Relaxed structures: WP2

A uniaxial stress strained WP2 along [010]. Positive strain is tensile. The atoms and the rest of the lattice relaxed, so that the only stress is the imposed one.

WP2 (Cmc21), -2% uniaxial strain along [010], relaxed in PBE (VASP):
{"group": "Cmc2_1", "cell": {"a": 3.202, "b": 10.991, "c": 5.029}, "sites": [["P", "4a", 0, 0.0704, 0.881], ["P", "4a", 0, 0.2015, 0.2011], ["W", "4a", 0, 0.4071, 0.0008]]}

WP2 (Cmc21), -1% uniaxial strain along [010], relaxed in PBE (VASP):
{"group": "Cmc2_1", "cell": {"a": 3.194, "b": 11.103, "c": 5.016}, "sites": [["P", "4a", 0, 0.0701, 0.8821], ["P", "4a", 0, 0.2016, 0.2005], ["W", "4a", 0, 0.4069, 0.0005]]}

WP2 (Cmc21), +1% uniaxial strain along [010], relaxed in PBE (VASP):
{"group": "Cmc2_1", "cell": {"a": 3.181, "b": 11.328, "c": 4.989}, "sites": [["P", "4a", 0, 0.0694, 0.8839], ["P", "4a", 0, 0.2018, 0.1993], ["W", "4a", 0, 0.4065, 0.9998]]}

WP2 (Cmc21), +2% uniaxial strain along [010], relaxed in PBE (VASP):
{"group": "Cmc2_1", "cell": {"a": 3.175, "b": 11.44, "c": 4.976}, "sites": [["P", "4a", 0, 0.0691, 0.8847], ["P", "4a", 0, 0.2017, 0.1988], ["W", "4a", 0, 0.4064, 0.9994]]}

WP2 (Cmc21), +2% uniaxial strain along [010], other dimensions held, relaxed in PBE (VASP):
{"group": "Cmc2_1", "cell": {"a": 3.187, "b": 11.44, "c": 5.003}, "sites": [["P", "4a", 0, 0.0689, 0.8843], ["P", "4a", 0, 0.2012, 0.1989], ["W", "4a", 0, 0.4064, 0.9998]]}
